Relaxed structures: Tl12NFBr8

Shear strain was applied to Tl12NFBr8 between [001] and [100]. The strain is the decrease of the right angle between them, in hundredths of a radian. Indices refer to the conventional cell of the ordered crystal (P4/m). Only the atoms relaxed in the strained cells.

Tl12NFBr8 (P4/m), +1.5% shear strain between [001] and [100], relaxed in PBE (Quantum ESPRESSO):
{"group": "P-1", "cell": {"a": 8.999, "b": 8.999, "c": 9.293, "alpha": 90.86, "beta": 90.0, "gamma": 90.0}, "sites": [["Br", "2i", 0.1603, 0.3302, 0.7358], ["Br", "2i", 0.1636, 0.3305, 0.2658], ["Br", "2i", 0.3292, 0.8384, 0.2657], ["Br", "2i", 0.3316, 0.8378, 0.7356], ["F", "1b", 0, 0, 0.5], ["N", "1e", 0.5, 0.5, 0], ["Tl", "2i", 0.0012, 0.0009, 0.7721], ["Tl", "2i", 0.1277, 0.6625, 0.499], ["Tl", "2i", 0.2201, 0.5871, 0.0009], ["Tl", "2i", 0.3378, 0.1281, 0.499], ["Tl", "2i", 0.4129, 0.2201, 0.9989], ["Tl", "2i", 0.499, 0.4979, 0.7311]]}

Tl12NFBr8 (P4/m), +3% shear strain between [001] and [100], relaxed in PBE (Quantum ESPRESSO):
{"group": "P-1", "cell": {"a": 8.999, "b": 9.0, "c": 9.294, "alpha": 91.72, "beta": 90.0, "gamma": 90.0}, "sites": [["Br", "2i", 0.1573, 0.3295, 0.7377], ["Br", "2i", 0.1666, 0.332, 0.2676], ["Br", "2i", 0.3274, 0.8401, 0.2659], ["Br", "2i", 0.3345, 0.8368, 0.7356], ["F", "1b", 0, 0, 0.5], ["N", "1e", 0.5, 0.5, 0], ["Tl", "2i", 0.0027, 0.0005, 0.7715], ["Tl", "2i", 0.1277, 0.663, 0.497], ["Tl", "2i", 0.2204, 0.5877, 0.0018], ["Tl", "2i", 0.34, 0.1305, 0.4986], ["Tl", "2i", 0.4124, 0.2202, 0.9989], ["Tl", "2i", 0.4973, 0.4942, 0.7313]]}

Tl12NFBr8 (P4/m), +4.5% shear strain between [001] and [100], relaxed in PBE (Quantum ESPRESSO):
{"group": "P-1", "cell": {"a": 8.999, "b": 9.001, "c": 9.295, "alpha": 92.58, "beta": 90.0, "gamma": 90.0}, "sites": [["Br", "2i", 0.1559, 0.329, 0.7387], ["Br", "2i", 0.1683, 0.3325, 0.2685], ["Br", "2i", 0.3265, 0.841, 0.2667], ["Br", "2i", 0.3359, 0.8363, 0.7364], ["F", "1b", 0, 0, 0.5], ["N", "1e", 0.5, 0.5, 0], ["Tl", "2i", 0.0039, 0.0013, 0.7711], ["Tl", "2i", 0.127, 0.6646, 0.4958], ["Tl", "2i", 0.2205, 0.5875, 0.0028], ["Tl", "2i", 0.3426, 0.1331, 0.4969], ["Tl", "2i", 0.4127, 0.2197, 0.9977], ["Tl", "2i", 0.4962, 0.4919, 0.7315]]}
